Relaxed structures: LaCu2BiO2Se2

In LaCu2BiO2Se2, every La atom was replaced by Ce or Nd. Each began in the structure of LaCu2BiO2Se2, and the atoms and the lattice relaxed within its symmetry.

LaCu2BiO2Se2 (P4mm), relaxed in PBEsol+U (VASP):
{"group": "P4mm", "cell": {"a": 3.967, "c": 8.727}, "sites": [["Bi", "1b", 0.5, 0.5, 0.2818], ["Cu", "2c", 0, 0.5, 0.6471], ["La", "1a", 0, 0, 0.9966], ["O", "2c", 0, 0.5, 0.1463], ["Se", "1a", 0, 0, 0.4786], ["Se", "1b", 0.5, 0.5, 0.8199]]}

CeCu2BiO2Se2 (P4mm), spin-polarized, relaxed in PBEsol+U (VASP):
{"group": "P4mm", "cell": {"a": 3.926, "c": 8.704}, "sites": [["Bi", "1b", 0.5, 0.5, 0.2824], ["Ce", "1a", 0, 0, 0.9962], ["Cu", "2c", 0, 0.5, 0.6508], ["O", "2c", 0, 0.5, 0.1408], ["Se", "1a", 0, 0, 0.4767], ["Se", "1b", 0.5, 0.5, 0.8252]]}

CeCu2BiO2Se2 (P4mm), spin-polarized, relaxed in r2SCAN (VASP):
{"group": "P4mm", "cell": {"a": 3.971, "c": 8.883}, "sites": [["Bi", "1b", 0.5, 0.5, 0.2775], ["Ce", "1a", 0, 0, 0.9978], ["Cu", "2c", 0, 0.5, 0.6474], ["O", "2c", 0, 0.5, 0.1444], ["Se", "1a", 0, 0, 0.4813], ["Se", "1b", 0.5, 0.5, 0.8233]]}

NdCu2BiO2Se2 (P4mm), spin-polarized, relaxed in PBEsol+U (VASP):
{"group": "P4mm", "cell": {"a": 3.927, "c": 8.735}, "sites": [["Bi", "1b", 0.5, 0.5, 0.2798], ["Cu", "2c", 0, 0.5, 0.6493], ["Nd", "1a", 0, 0, 0.9966], ["O", "2c", 0, 0.5, 0.1425], ["Se", "1a", 0, 0, 0.4783], ["Se", "1b", 0.5, 0.5, 0.8252]]}
